Relaxed structures: MnFeCo2

Films of MnFeCo2 with (010) faces were cut to different thicknesses. Each has the bulk's composition, and bare surfaces. Indices refer to the conventional cell of the ordered crystal (Imm2). The in-plane lattice was held at the bulk's, and all atoms relaxed.

The (010) surface of MnFeCo2 (Imm2), 4.0 Å film, spin-polarized, relaxed in PBEsol (Quantum ESPRESSO):
8
Lattice="8.0376 0 0 0 2.8005 0 0 0 14.9875" pbc="T T F"
Mn 2.09 0 6.289
Fe 7.9 1.4 6.468
Co 5.993 0 6.749
Co 4.11 1.4 6.713
Co 1.975 1.4 8.239
Co 0.091 0 8.274
Fe 3.881 0 8.519
Mn 6.109 1.4 8.699

The (010) surface of MnFeCo2 (Imm2), 6.0 Å film, spin-polarized, relaxed in PBEsol (Quantum ESPRESSO):
12
Lattice="8.0376 0 0 0 2.8005 0 0 0 16.9751" pbc="T T F"
Mn 2.05 0 6.442
Fe 7.962 1.4 6.544
Co 6.032 0 6.578
Co 4.085 1.4 6.605
Co 0.026 0 8.488
Fe 3.942 0 8.488
Co 1.986 1.4 8.488
Mn 6.032 1.4 8.488
Co 6.032 0 10.397
Co 4.085 1.4 10.37
Fe 7.962 1.4 10.431
Mn 2.05 0 10.533

The (010) surface of MnFeCo2 (Imm2), 8.0 Å film, spin-polarized, relaxed in PBEsol (Quantum ESPRESSO):
16
Lattice="8.0376 0 0 0 2.8005 0 0 0 18.9626" pbc="T T F"
Mn 2.058 0 6.402
Fe 7.952 1.4 6.542
Co 6.023 0 6.64
Co 4.089 1.4 6.631
Co 2.002 1.4 8.423
Co 0.02 0 8.466
Fe 3.968 0 8.497
Mn 6.038 1.4 8.548
Mn 2.019 0 10.414
Co 6.021 0 10.539
Co 4.039 1.4 10.497
Fe 7.987 1.4 10.465
Co 0.07 0 12.332
Co 2.004 1.4 12.323
Fe 3.933 0 12.42
Mn 6.077 1.4 12.561
